Relaxed structures: SrPuO4

The amount of Ta in SrPuO4 was varied, by putting it in place of one Pu atom in cells of 42 and 24 atoms. In each cell the atoms and the lattice relaxed.

Ta substituting for Pu in SrPuO4 (R-3m), 14.3% Ta, spin-polarized, relaxed in PBEsol:
42
Lattice="2.2008 -5.8352 6.0221 -5.8001 1.4167 5.9957 -3.6891 -4.4514 -6.0501" pbc="T T T"
O -3.569 -4.374 -4.174
O -3.662 -6.787 -1.971
O -1.821 -3.332 -1.958
O -5.686 -3.221 -1.957
O -5.588 -5.558 -0.521
O -1.777 -5.554 -0.525
O -3.706 -2.114 -0.519
Pu -3.643 -6.705 -0.049
Pu -1.796 -3.356 -0.027
Pu -5.577 -3.162 -0.033
O -1.531 -7.771 0.371
O -3.711 -4.39 0.446
O -7.47 -4.296 0.426
O -1.657 -1.099 0.366
O -3.559 -6.711 1.873
O -1.723 -3.359 1.905
O -5.554 -3.118 1.899
Sr -1.558 -8.013 2.911
Sr -1.795 -1.04 2.917
Sr -5.482 -7.836 3.039
Sr -3.685 -4.451 2.965
Sr -7.544 -4.188 2.952
Sr -5.678 -0.824 2.978
Sr 0.26 -4.656 3.057
O -1.773 -5.697 4.049
O -5.704 -5.545 4.02
O -3.772 -2.209 4.064
O -3.827 -4.534 5.48
O -5.598 -0.92 5.497
O -5.422 -7.857 5.634
O 0.027 -4.602 5.594
Pu -1.618 -5.671 5.991
Pu -5.588 -5.474 5.953
Pu -3.71 -2.175 5.997
Ta -5.515 1.015 5.999
O -3.346 -6.69 6.458
O -1.872 -3.407 6.467
O -5.581 -3.169 6.465
O -1.472 -5.639 7.933
O -5.404 -5.467 7.886
O -3.66 -2.076 7.923
O -3.668 -4.447 10.153

Ta substituting for Pu in SrPuO4 (R-3m), 25% Ta, spin-polarized, relaxed in PBEsol:
24
Lattice="4.0533 2.3147 -6.0211 -0.0763 -4.4396 -5.9998 -3.917 2.1479 -5.9955" pbc="T T T"
O 0.039 -0.048 -16.119
Sr 2.017 -1.069 -14.967
O 1.746 -0.863 -12.482
O -1.92 -1.223 -12.435
O 0.139 2.401 -12.354
Pu 1.997 1.126 -12.028
O -0.158 0.128 -11.5
O -0.047 -2.19 -10.064
O -2.086 1.102 -10.054
O 1.973 1.082 -10.106
Sr 1.964 -3.251 -9.018
Sr -0.021 0.012 -9.002
Sr 3.968 0.096 -9.007
O -1.992 -1.073 -7.93
O 2.026 -1.029 -7.898
O 0.111 2.189 -7.916
O 0.053 -0.088 -6.442
Pu 1.919 -1.028 -5.978
Ta -3.475 2.127 -5.977
Pu 0.114 2.208 -5.988
O -0.047 -2.387 -5.647
O 1.884 1.217 -5.57
O -1.856 1.036 -5.529
O -0.007 0.073 -1.857

Ta substituting for Pu in SrPuO4 (R-3m), 25% Ta, spin-polarized, relaxed in r2SCAN:
24
Lattice="4.071 2.3314 -6.0296 -0.0476 -4.5308 -6.0115 -3.9514 2.2067 -5.999" pbc="T T T"
O 0.057 -0.071 -16.154
Sr 2.059 -1.113 -14.971
O -1.87 -1.308 -12.464
O 1.791 -0.865 -12.49
O 0.046 2.472 -12.322
Pu 0.044 -2.263 -12
Pu 1.986 1.141 -12.035
O -0.142 0.116 -11.531
O -0.057 -2.212 -10.071
O -2.074 1.148 -10.081
O 1.998 1.085 -10.118
Sr 2 -3.335 -9.045
Sr -0.015 0.008 -9.002
Sr 3.998 0.064 -9.044
O -2.033 -1.066 -7.921
O 2.049 -1.107 -7.917
O 0.114 2.215 -7.917
O 0.086 -0.126 -6.428
Pu 1.956 -1.098 -5.998
Ta -3.486 2.156 -5.987
O 0.052 -2.479 -5.672
O -1.881 1.038 -5.554
O 1.797 1.333 -5.589
O 0.013 0.059 -1.861
